InBNAs (R3m)

InBNAs was derived from InBNP (R3m; itself made from BN by substitution) by replacing P by As.

Our DFT code relaxed the cell in PBEsol, with our DFT code's soft PAW datasets, plane waves to 420 eV, Gaussian smearing of 0.1 eV. A copy was also relaxed with the machine-learned potential PET-OMat-S.

Computing times, on virtual CPUs of a shared Intel Xeon (Granite Rapids) server
Method | k-points | One run
PBEsol (our DFT code) | 12×12×12 | 54 s on 1 CPU
r2SCAN (VASP) | 12×12×12 | not given
PET-OMat-S | n/a | under 1 s on 1 CPU
One run is the wall time to compute the 4-atom cell from scratch, at fixed geometry with those k-points, plus any analysis of its bands, orbitals and charges, which differs between methods.

The density of states is a broadened average over interpolated bands, and can be 20% or more from the value at the Fermi level itself.

The crystal is trigonal (R3m). Its primitive cell in POSCAR format:
InBNAs
1.0
1.7254 2.9884 0
-1.7254 2.9884 0
0 -1.9923 5.7287
B N As In
1 1 1 1
Direct
0.5172 0.5172 0.5515
0.6054 0.6054 0.8161
0.1394 0.1394 0.4182
0.9881 0.9881 0.9642

At 0 K, PBEsol finds no imaginary vibration at the zone centre.

Property | PBEsol | PET-OMat-S
Formation energy (eV/atom) | −0.114 | −0.104
Volume per atom (Å³) | 14.77 | 15.26
Bulk modulus (GPa) | 121 | 110
Density of states at E_F (states/eV per atom) | 0.04 | n/a
Shear modulus (GPa) | 66 | 50
Highest phonon at Γ (cm⁻¹) | 944 | 921

It has no band gap in PBEsol, and the states at the Fermi level are mainly As p and N p.